Relaxed structures: Ga3AlAs4

One point defect at a time was put into Ga3AlAs4: Al vacancy; As-on-Al antisite. The perfect cell has 40 atoms. Its lattice was held, and the atoms relaxed.

Ga3AlAs4 (I-42m), relaxed in PBEsol (GPAW):
{"group": "I-42m", "cell": {"a": 5.689, "c": 11.378}, "sites": [["Al", "2a", 0, 0, 0], ["As", "8i", 0.2496, 0.2496, 0.8753], ["Ga", "2b", 0, 0, 0.5], ["Ga", "4d", 0, 0.5, 0.25]]}

A neutral Al vacancy in Ga3AlAs4 (I-42m), 40-atom cell, relaxed in PBEsol (GPAW):
{"group": "I-4", "cell": {"a": 12.721, "c": 11.378}, "sites": [["Al", "8g", 0.0986, 0.6991, 0.4996], ["As", "8g", 0.0443, 0.8693, 0.8913], ["As", "8g", 0.0483, 0.349, 0.1239], ["As", "8g", 0.0499, 0.8498, 0.3738], ["As", "8g", 0.0523, 0.3488, 0.6266], ["As", "8g", 0.2479, 0.7495, 0.6267], ["Ga", "2b", 0, 0, 0.5], ["Ga", "2c", 0, 0.5, 0.25], ["Ga", "2d", 0, 0.5, 0.75], ["Ga", "8g", 0.0951, 0.1971, 0.756], ["Ga", "8g", 0.1003, 0.1943, 0.2443], ["Ga", "8g", 0.1005, 0.7071, 0.997]]}

A neutral As-on-Al antisite in Ga3AlAs4 (I-42m), 40-atom cell, relaxed in PBEsol (GPAW):
{"group": "I-4", "cell": {"a": 12.721, "c": 11.378}, "sites": [["Al", "8g", 0.1009, 0.7003, 0.5001], ["As", "2a", 0, 0, 0], ["As", "8g", 0.0487, 0.3507, 0.6236], ["As", "8g", 0.0499, 0.8497, 0.3761], ["As", "8g", 0.0514, 0.3501, 0.1256], ["As", "8g", 0.052, 0.8429, 0.8675], ["As", "8g", 0.2484, 0.7509, 0.1233], ["Ga", "2b", 0, 0, 0.5], ["Ga", "2c", 0, 0.5, 0.25], ["Ga", "2d", 0, 0.5, 0.75], ["Ga", "8g", 0.0985, 0.6984, 0.0004], ["Ga", "8g", 0.1007, 0.2019, 0.2528], ["Ga", "8g", 0.1016, 0.2011, 0.7472]]}
